Relaxed structures: Co6Pd

The amount of Ir in Co6Pd was varied, by putting it in place of one Co atom (site 1 of 3) in cells of 28 and 7 atoms. In each cell the atoms and the lattice relaxed.

Ir substituting for Co (site 1 of 3) in Co6Pd (R-3m), 4.17% Ir, spin-polarized, relaxed in PBEsol:
{"group": "R3m", "cell": {"a": 5.056, "c": 42.899}, "sites": [["Co", "3a", 0, 0, 0.0698], ["Co", "3a", 0, 0, 0.218], ["Co", "3a", 0, 0, 0.3571], ["Co", "3a", 0, 0, 0.6442], ["Co", "3a", 0, 0, 0.7816], ["Co", "9b", 0.0001, 0.5, 0.9302], ["Co", "9b", 0.0006, 0.5003, 0.7815], ["Co", "9b", 0.0007, 0.5003, 0.3567], ["Co", "9b", 0.0069, 0.5035, 0.2172], ["Co", "9b", 0.1671, 0.3341, 0.4032], ["Co", "9b", 0.17, 0.34, 0.9782], ["Ir", "3a", 0, 0, 0.9305], ["Pd", "3a", 0, 0, 0.4991], ["Pd", "9b", 0.1667, 0.3333, 0.8329]]}

Ir substituting for Co (site 1 of 3) in Co6Pd (R-3m), 16.7% Ir, spin-polarized, relaxed in PBEsol:
7
Lattice="-2.5808 0 0 1.2904 -2.235 0 1.2904 0.745 14.345" pbc="T T T"
Pd 0 0 0.071
Co 0 -1.49 2.241
Co -1.29 -0.745 4.145
Co 0 0 6.114
Co 0 -1.49 8.03
Ir 1.29 -0.745 10.168
Co 0 0 12.265
